Relaxed structures: FeAs2

One point defect at a time was put into FeAs2: Fe vacancy; As-on-Fe antisite; Ar interstitial. The perfect cell has 24 atoms. Its lattice was held, and the atoms relaxed.

A neutral Fe vacancy in FeAs2 (Pnnm), 24-atom cell, relaxed in PBEsol:
{"group": "C2/m", "cell": {"a": 10.486, "b": 11.36, "c": 7.899, "beta": 131.59}, "sites": [["As", "4i", 0.0831, 0.5, 0.3529], ["As", "4i", 0.0979, 0, 0.3751], ["As", "8j", 0.0896, 0.2512, 0.3581], ["As", "8j", 0.2219, 0.1183, 0.1361], ["As", "8j", 0.2303, 0.3748, 0.1373], ["Fe", "2b", 0, 0.5, 0], ["Fe", "4g", 0, 0.2555, 0], ["Fe", "4h", 0, 0.1247, 0.5], ["Fe", "4h", 0, 0.3773, 0.5]]}

A neutral As-on-Fe antisite in FeAs2 (Pnnm), 24-atom cell, spin-polarized, relaxed in PBEsol:
{"group": "C2/m", "cell": {"a": 10.486, "b": 11.36, "c": 7.899, "beta": 131.59}, "sites": [["As", "2a", 0, 0, 0], ["As", "4i", 0.0858, 0.5, 0.3562], ["As", "4i", 0.1039, 0, 0.3984], ["As", "8j", 0.0913, 0.251, 0.3581], ["As", "8j", 0.2305, 0.3756, 0.1409], ["As", "8j", 0.2424, 0.1392, 0.1461], ["Fe", "2b", 0, 0.5, 0], ["Fe", "4g", 0, 0.2534, 0], ["Fe", "4h", 0, 0.134, 0.5], ["Fe", "4h", 0, 0.375, 0.5]]}

A neutral Ar interstitial in FeAs2 (Pnnm), 24-atom cell, spin-polarized, relaxed in PBEsol:
25
Lattice="-5.243 0 -5.6802 5.243 0 -5.6802 5.243 -5.9075 0" pbc="T T T"
As 3.89 -4.99 -9.94
Fe 2.621 -3.069 -9.94
As 1.705 -0.997 -9.94
As 4.352 -2.239 -8.498
Fe 0.048 -0.156 -8.549
As 0.851 -3.676 -8.295
As 3.575 -5.187 -7.15
Fe 2.685 -3.059 -7.146
As 1.731 -0.927 -7.108
As 6.094 -3.676 -5.905
Fe 0.012 -0.029 -5.872
As 1.066 -4.046 -5.693
As -0.891 -2.239 -5.703
As 4.241 -2.187 -5.68
Fe 5.291 -0.156 -5.651
As 3.697 -5.408 -4.26
As 6.809 -5.287 -4.26
Fe 2.829 -3.403 -4.26
Ar 1.62 -1.77 -4.26
As 1.066 -4.046 -2.827
As 4.241 -2.187 -2.84
Fe 0.012 -0.029 -2.648
As 3.575 -5.187 -1.37
Fe 2.685 -3.059 -1.375
As 1.731 -0.927 -1.413
